Ir2CuAl4 (R-3m)

The starting structure is a calculated one from the Alexandria database (agm006009245).

We optimised the atoms and lattice with plane-wave r2SCAN in our DFT code, keeping the symmetry. We then ran HLE17 (VASP) on the result. For comparison we relaxed it with PBEsol (our DFT code) and the machine-learned potential MACE-MPA-0.

Computing times, on virtual CPUs of a shared AMD EPYC server
Method | k-points | One run
r2SCAN (our DFT code) | 10×10×10 | 60 s on 1 CPU
r2SCAN (VASP) | 10×10×10 | not given
PBEsol (our DFT code) | 10×10×10 | 37 s on 1 CPU
r2SCAN+D3(BJ)+SOC (our DFT code) | 10×10×10 | 94 s on 2 CPUs
HLE17 (VASP) | 10×10×10 | not given
HSE06 (our DFT code) | 10×10×10 | 77 s on 12 CPUs
HISS+SOC (our DFT code) | 10×10×10 | 4.3 min on 16 CPUs
MACE-MPA-0 | n/a | under 1 s on 1 CPU
One run is the wall time to compute the 7-atom cell from scratch, at fixed geometry with those k-points, plus any analysis of its bands, orbitals and charges, which differs between methods.

HLE17 is the meta-GGA TPSS with its exchange raised by a quarter and its correlation halved, for band gaps. The density of states is a broadened average over interpolated bands, and can be 20% or more from the value at the Fermi level itself.

Property | r2SCAN | PBEsol | MACE-MPA-0 | HLE17
Formation energy (eV/atom) | −0.772 | −0.680 | −0.689 | n/a
Volume per atom (Å³) | 14.61 | 14.56 | 14.88 | n/a
Bulk modulus (GPa) | n/a | 171 | 164 | n/a
Density of states at E_F (states/eV per atom) | 0.23 | 0.26 | n/a | 0.30
Shear modulus (GPa) | n/a | 73 | 56 | n/a
Debye temperature from elasticity (K) | n/a | 387 | 341 | n/a
Highest phonon at Γ (cm⁻¹) | n/a | 365 | 336 | n/a

It has no band gap in r2SCAN. It has none in HSE06 or HISS+SOC either.

At 0 K, PBEsol finds no imaginary vibration at the zone centre.

The crystal is trigonal, R-3m (No. 166, hexagonal axes), with a = 4.212 Å, c = 19.965 Å. Its sites are Al 6c (0, 0, 0.1305), 6c (0, 0, 0.3871); Cu 3a (0, 0, 0); Ir 6c (0, 0, 0.2559).